Relaxed structures: Sc4InGeC2

One point defect at a time was put into Sc4InGeC2: In-on-Sc antisite (site 1 of 2); Ge vacancy; Ge interstitial. The perfect cell has 32 atoms. Its lattice was held, and the atoms relaxed.

Sc4InGeC2 (P-6m2), relaxed in r2SCAN:
{"group": "P-6m2", "cell": {"a": 3.334, "c": 14.63}, "sites": [["C", "2i", "2/3", "1/3", 0.2626], ["Ge", "1d", "1/3", "2/3", 0.5], ["In", "1a", 0, 0, 0], ["Sc", "2g", 0, 0, 0.3481], ["Sc", "2h", "1/3", "2/3", 0.1801]]}

Sc4InGeC2 (P-6m2), relaxed in PBEsol:
{"group": "P-6m2", "cell": {"a": 3.298, "c": 14.555}, "sites": [["C", "2h", "1/3", "2/3", 0.2622], ["Ge", "1f", "2/3", "1/3", 0.5], ["In", "1a", 0, 0, 0], ["Sc", "2g", 0, 0, 0.3478], ["Sc", "2i", "2/3", "1/3", 0.1797]]}

A neutral In-on-Sc antisite (site 1 of 2) in Sc4InGeC2 (P-6m2), 32-atom cell, relaxed in r2SCAN:
{"group": "P3m1", "cell": {"a": 6.668, "c": 14.63}, "sites": [["C", "1b", "1/3", "2/3", 0.2626], ["C", "1b", "1/3", "2/3", 0.7398], ["C", "3d", 0.3318, 0.1659, 0.7375], ["C", "3d", 0.3429, 0.1714, 0.2589], ["Ge", "1c", "2/3", "1/3", 0.501], ["Ge", "3d", 0.1899, 0.3799, 0.5008], ["In", "1a", 0, 0, 0.0016], ["In", "1a", 0, 0, 0.3487], ["In", "3d", 0.0014, 0.5007, 0.9997], ["Sc", "1a", 0, 0, 0.651], ["Sc", "1c", "2/3", "1/3", 0.1781], ["Sc", "1c", "2/3", "1/3", 0.8211], ["Sc", "3d", 0.1662, 0.3323, 0.1803], ["Sc", "3d", 0.1665, 0.333, 0.8209], ["Sc", "3d", 0.5005, 0.001, 0.6538], ["Sc", "3d", 0.501, 0.002, 0.3469]]}

A neutral In-on-Sc antisite (site 1 of 2) in Sc4InGeC2 (P-6m2), 32-atom cell, relaxed in PBEsol:
{"group": "P3m1", "cell": {"a": 6.596, "c": 14.555}, "sites": [["C", "1b", "1/3", "2/3", 0.2628], ["C", "1b", "1/3", "2/3", 0.7399], ["C", "3d", 0.3319, 0.166, 0.738], ["C", "3d", 0.3437, 0.1719, 0.2581], ["Ge", "1c", "2/3", "1/3", 0.501], ["Ge", "3d", 0.1875, 0.375, 0.5009], ["In", "1a", 0, 0, 0.0016], ["In", "1a", 0, 0, 0.3487], ["In", "3d", 0.0018, 0.5009, 0.9997], ["Sc", "1a", 0, 0, 0.6514], ["Sc", "1c", "2/3", "1/3", 0.1774], ["Sc", "1c", "2/3", "1/3", 0.8212], ["Sc", "3d", 0.1661, 0.3322, 0.18], ["Sc", "3d", 0.1664, 0.3329, 0.8211], ["Sc", "3d", 0.5004, 0.0009, 0.6538], ["Sc", "3d", 0.5011, 0.0021, 0.347]]}

A neutral Ge vacancy in Sc4InGeC2 (P-6m2), 32-atom cell, relaxed in r2SCAN:
{"group": "P-6m2", "cell": {"a": 6.668, "c": 14.63}, "sites": [["C", "2i", "2/3", "1/3", 0.2575], ["C", "6n", 0.167, 0.3341, 0.2645], ["Ge", "3k", 0.53, 0.06, 0.5], ["In", "1c", "1/3", "2/3", 0], ["In", "3j", 0.3309, 0.1654, 0], ["Sc", "2g", 0, 0, 0.1781], ["Sc", "2h", "1/3", "2/3", 0.3497], ["Sc", "6n", 0.0035, 0.5017, 0.1753], ["Sc", "6n", 0.343, 0.1715, 0.3413]]}

A neutral Ge vacancy in Sc4InGeC2 (P-6m2), 32-atom cell, relaxed in PBEsol:
{"group": "P-6m2", "cell": {"a": 6.596, "c": 14.555}, "sites": [["C", "2i", "2/3", "1/3", 0.2585], ["C", "6n", 0.1671, 0.3341, 0.2646], ["Ge", "3k", 0.5277, 0.0554, 0.5], ["In", "1c", "1/3", "2/3", 0], ["In", "3j", 0.3321, 0.166, 0], ["Sc", "2g", 0, 0, 0.1792], ["Sc", "2h", "1/3", "2/3", 0.3509], ["Sc", "6n", 0.0033, 0.5017, 0.1771], ["Sc", "6n", 0.3416, 0.1708, 0.3429]]}

A neutral Ge interstitial in Sc4InGeC2 (P-6m2), 32-atom cell, relaxed in r2SCAN:
{"group": "P3m1", "cell": {"a": 6.668, "c": 14.63}, "sites": [["C", "1a", 0, 0, 0.2697], ["C", "1a", 0, 0, 0.7411], ["C", "3d", 0.0007, 0.5003, 0.2686], ["C", "3d", 0.5017, 0.0035, 0.7341], ["Ge", "1a", 0, 0, 0.0677], ["Ge", "1b", "1/3", "2/3", 0.5022], ["Ge", "3d", 0.2896, 0.1448, 0.5024], ["In", "1c", "2/3", "1/3", 0.0039], ["In", "3d", 0.1899, 0.3798, 0.9817], ["Sc", "1b", "1/3", "2/3", 0.1891], ["Sc", "1b", "1/3", "2/3", 0.8114], ["Sc", "1c", "2/3", "1/3", 0.3603], ["Sc", "1c", "2/3", "1/3", 0.6463], ["Sc", "3d", 0.1662, 0.3323, 0.6514], ["Sc", "3d", 0.1669, 0.3337, 0.3535], ["Sc", "3d", 0.3373, 0.1687, 0.8171], ["Sc", "3d", 0.3433, 0.1716, 0.1904]]}

A neutral Ge interstitial in Sc4InGeC2 (P-6m2), 32-atom cell, relaxed in PBEsol:
{"group": "P3m1", "cell": {"a": 6.596, "c": 14.555}, "sites": [["C", "1a", 0, 0, 0.266], ["C", "1a", 0, 0, 0.7411], ["C", "3d", 0.0007, 0.5004, 0.2688], ["C", "3d", 0.5016, 0.0033, 0.7347], ["Ge", "1a", 0, 0, 0.0717], ["Ge", "1b", "1/3", "2/3", 0.5019], ["Ge", "3d", 0.2934, 0.1467, 0.5022], ["In", "1c", "2/3", "1/3", 0.0033], ["In", "3d", 0.1888, 0.3776, 0.9819], ["Sc", "1b", "1/3", "2/3", 0.1883], ["Sc", "1b", "1/3", "2/3", 0.8118], ["Sc", "1c", "2/3", "1/3", 0.3606], ["Sc", "1c", "2/3", "1/3", 0.6464], ["Sc", "3d", 0.1661, 0.3322, 0.6516], ["Sc", "3d", 0.1668, 0.3337, 0.3527], ["Sc", "3d", 0.3375, 0.1687, 0.8173], ["Sc", "3d", 0.3473, 0.1737, 0.1902]]}
